Relaxed structures: Ag5CuIn2

Shear strain was applied to Ag5CuIn2 between [100] and [001]. The strain is the decrease of the right angle between them, in hundredths of a radian. Indices refer to the conventional cell of the ordered crystal (Pmm2). Only the atoms relaxed in the strained cells.

Ag5CuIn2 (Pmm2), +1.8% shear strain between [100] and [001], relaxed in PBE (VASP):
{"group": "Pm", "cell": {"a": 4.766, "b": 5.928, "c": 5.169, "beta": 91.03}, "sites": [["Ag", "1a", 0.5003, 0, 0.3248], ["Ag", "2c", 0.0004, 0.2562, 0.1604], ["Ag", "2c", 0.4987, 0.2554, 0.8346], ["Cu", "1b", 0.0001, 0.5, 0.6721], ["In", "1a", 0.9997, 0, 0.6637], ["In", "1b", 0.5018, 0.5, 0.3494]]}

Ag5CuIn2 (Pmm2), +3.6% shear strain between [100] and [001], relaxed in PBE (VASP):
{"group": "Pm", "cell": {"a": 4.766, "b": 5.928, "c": 5.17, "beta": 92.06}, "sites": [["Ag", "1a", 0.5005, 0, 0.3241], ["Ag", "2c", 0.0008, 0.2564, 0.161], ["Ag", "2c", 0.4974, 0.2554, 0.834], ["Cu", "1b", 0.0003, 0.5, 0.6729], ["In", "1a", 0.999, 0, 0.6643], ["In", "1b", 0.5039, 0.5, 0.3488]]}

Ag5CuIn2 (Pmm2), +5.4% shear strain between [100] and [001], relaxed in PBE (VASP):
{"group": "Pm", "cell": {"a": 4.767, "b": 5.928, "c": 5.171, "beta": 93.09}, "sites": [["Ag", "1a", 0.5008, 0, 0.323], ["Ag", "2c", 0.0012, 0.2566, 0.1618], ["Ag", "2c", 0.4962, 0.2555, 0.833], ["Cu", "1b", 0, 0.5, 0.6741], ["In", "1a", 0.9983, 0, 0.6655], ["In", "1b", 0.5059, 0.5, 0.3478]]}
